Crystal record: Cs3KTa2Cl12 (P-4m2)

Cs3KTa2Cl12 was derived from Cs2ReCl6 (Fm-3m) by replacing Re by Ta, then replacing 25% of the Cs by K in an ordered pattern.

How was it computed?
VASP relaxed the cell in PBE, with PBE PAW potentials (Cl, K_sv, Cs_sv, Ta_pv), a 450 eV cutoff, Gaussian smearing of 0.1 eV. A copy was also relaxed with the machine-learned potential PET-OMat-S.

Computing times, on virtual CPUs of a shared server
Method | k-points | Work | Runs | Total CPU time
PBE (VASP) | 4×4×3 | 5 cells of 18 atoms, relaxed | 29 | 4.3 h
PET-OMat-S | n/a | 5 cells of 18 atoms, relaxed, some with phonons | 76 | 0.5 min
This crystal was computed as one of a series. A total includes any relaxation, mostly from another method's geometry, and further runs for band edges, spin states, other properties or references, whose cells and meshes can differ.

Where are the atoms?
The crystal is tetragonal (P-4m2). Its primitive cell in POSCAR format:
Cs3KTa2Cl12
1.0
-5.2509 0 5.2509
-5.2509 0 -5.2509
0 -10.4774 0
Cl K Cs Ta
12 1 3 2
Direct
0.2674 0.2711 0.4928
0.7711 0.7674 0.0072
0 0 0.7754
0.5 0.5 0.2623
0.7326 0.7289 0.4928
0.2289 0.2326 0.0072
0.2674 0.7289 0.4928
0.7711 0.2326 0.0072
0.7326 0.2711 0.4928
0.2289 0.7674 0.0072
0 0 0.2377
0.5 0.5 0.7246
0 0.5 0.25
0.5 0 0.75
0 0.5 0.75
0.5 0 0.25
0 0 0.0076
0.5 0.5 0.4924

What is known of its stability?
At 0 K, PET-OMat-S finds a vibration that is very soft or unstable.

What does the calculation predict?
Formation energy (eV/atom): PBE gives −1.669, PET-OMat-S gives −1.845
Volume per atom (Å³): PBE gives 32.10, PET-OMat-S gives 32.28

It has no band gap in PBE, and the states at the Fermi level are mainly Ta d.